Relaxed structures: WSeTe

The Se and Te atoms of WSeTe were arranged in different patterns on the sites that they share. All patterns used one cell of 12 atoms with 8 of these sites, and the atoms and the lattice relaxed.

WSeTe (P-1), C2/m order, relaxed in r2SCAN+D3(BJ) (VASP):
{"group": "P-1", "cell": {"a": 3.359, "b": 6.235, "c": 7.669, "alpha": 66.09, "beta": 77.36, "gamma": 90.0}, "sites": [["Se", "2i", 0.387, 0.0569, 0.2259], ["Te", "2i", 0.1378, 0.4575, 0.7245], ["W", "2i", 0.2425, 0.1694, 0.5149]]}

WSeTe (P-1), C2/m order, relaxed in rev-vdW-DF2 (VASP):
{"group": "P-1", "cell": {"a": 3.346, "b": 6.263, "c": 7.669, "alpha": 113.77, "beta": 102.6, "gamma": 90.0}, "sites": [["Se", "2i", 0.3887, 0.0585, 0.7774], ["Te", "2i", 0.1367, 0.456, 0.2732], ["W", "2i", 0.2425, 0.1695, 0.485]]}

WSeTe (P-1), P-1 order, relaxed in r2SCAN+D3(BJ) (VASP):
{"group": "P-1", "cell": {"a": 6.772, "b": 6.971, "c": 7.589, "alpha": 102.57, "beta": 100.94, "gamma": 119.01}, "sites": [["Se", "2i", 0.0073, 0.84, 0.3116], ["Se", "2i", 0.4697, 0.3037, 0.2347], ["Te", "2i", 0.0455, 0.7158, 0.8038], ["Te", "2i", 0.4897, 0.8273, 0.2773], ["W", "2i", 0.2211, 0.6872, 0.5147], ["W", "2i", 0.2752, 0.3075, 0.4863]]}

WSeTe (P-1), P-1 order, relaxed in rev-vdW-DF2 (VASP):
{"group": "P-1", "cell": {"a": 6.765, "b": 6.983, "c": 7.599, "alpha": 102.59, "beta": 100.89, "gamma": 118.88}, "sites": [["Se", "2i", 0.0074, 0.8406, 0.31], ["Se", "2i", 0.4693, 0.3041, 0.2316], ["Te", "2i", 0.0457, 0.7153, 0.8071], ["Te", "2i", 0.4897, 0.8278, 0.276], ["W", "2i", 0.2209, 0.687, 0.515], ["W", "2i", 0.2749, 0.3073, 0.486]]}

WSeTe (P1), relaxed in r2SCAN+D3(BJ) (VASP):
12
Lattice="0.0049 -6.7728 0.0016 2.1942 -3.3868 -5.6968 5.2544 -1.6981 5.7172" pbc="T T T"
Te 3.016 -8.468 -4.081
Se 3.213 -5.088 -3.983
W 4.462 -8.472 -1.764
W 4.468 -5.078 -1.763
Se 2.658 -6.779 -0.906
Se 2.644 -3.388 -0.905
Te 4.991 -8.463 0.981
Te 4.975 -5.086 0.985
W 2.887 -6.791 1.774
W 2.898 -3.374 1.776
Se 4.14 -6.772 3.962
Te 4.37 -3.387 4.055

WSeTe (Cm), relaxed in r2SCAN+D3(BJ) (VASP):
{"group": "Cm", "cell": {"a": 14.465, "b": 3.396, "c": 6.109, "beta": 109.4}, "sites": [["Se", "2a", 0.1076, 0.5, 0.3056], ["Se", "2a", 0.1495, 0, 0.8432], ["Te", "2a", 0.3577, 0.5, 0.1585], ["Te", "2a", 0.3974, 0, 0.6961], ["W", "2a", 0.2367, 0, 0.3097], ["W", "2a", 0.251, 0.5, 0.6869]]}

WSeTe (Cm), relaxed in rev-vdW-DF2 (VASP):
{"group": "Cm", "cell": {"a": 14.461, "b": 3.4, "c": 6.126, "beta": 109.66}, "sites": [["Se", "2a", 0.1056, 0.5, 0.3042], ["Se", "2a", 0.1486, 0, 0.8424], ["Te", "2a", 0.3586, 0.5, 0.1602], ["Te", "2a", 0.3994, 0, 0.6973], ["W", "2a", 0.2363, 0, 0.3092], ["W", "2a", 0.2512, 0.5, 0.6867]]}
